Relaxed structures: PtCuAl2

One point defect at a time was put into PtCuAl2: Pt-on-Cu antisite; Pt vacancy; Cu-on-Pt antisite. The perfect cell has 32 atoms. Its lattice was held, and the atoms relaxed.

A neutral Pt-on-Cu antisite in PtCuAl2 (P4/mmm), 32-atom cell, relaxed in PBEsol (VASP):
{"group": "I4/mmm", "cell": {"a": 8.155, "c": 13.153}, "sites": [["Al", "16n", 0, 0.2504, 0.125], ["Al", "16n", 0, 0.2514, 0.374], ["Cu", "2a", 0, 0, 0], ["Cu", "4c", 0, 0.5, 0], ["Cu", "4d", 0, 0.5, 0.25], ["Cu", "4e", 0, 0, 0.2461], ["Pt", "2b", 0, 0, 0.5], ["Pt", "8f", 0.25, 0.25, 0.25], ["Pt", "8h", 0.2466, 0.2466, 0]]}

A neutral Pt vacancy in PtCuAl2 (P4/mmm), 32-atom cell, relaxed in PBEsol (VASP):
{"group": "I4/mmm", "cell": {"a": 8.155, "c": 13.153}, "sites": [["Al", "16n", 0, 0.247, 0.3715], ["Al", "16n", 0, 0.2486, 0.1191], ["Cu", "8f", 0.25, 0.25, 0.25], ["Cu", "8h", 0.2457, 0.2457, 0.5], ["Pt", "2b", 0, 0, 0.5], ["Pt", "4c", 0, 0.5, 0], ["Pt", "4d", 0, 0.5, 0.25], ["Pt", "4e", 0, 0, 0.2348]]}

A neutral Cu-on-Pt antisite in PtCuAl2 (P4/mmm), 32-atom cell, relaxed in PBEsol (VASP):
{"group": "I4/mmm", "cell": {"a": 8.155, "c": 13.153}, "sites": [["Al", "16n", 0, 0.249, 0.3748], ["Al", "16n", 0, 0.25, 0.1236], ["Cu", "2a", 0, 0, 0], ["Cu", "8f", 0.25, 0.25, 0.25], ["Cu", "8h", 0.2471, 0.2471, 0], ["Pt", "2b", 0, 0, 0.5], ["Pt", "4c", 0, 0.5, 0], ["Pt", "4d", 0, 0.5, 0.25], ["Pt", "4e", 0, 0, 0.245]]}
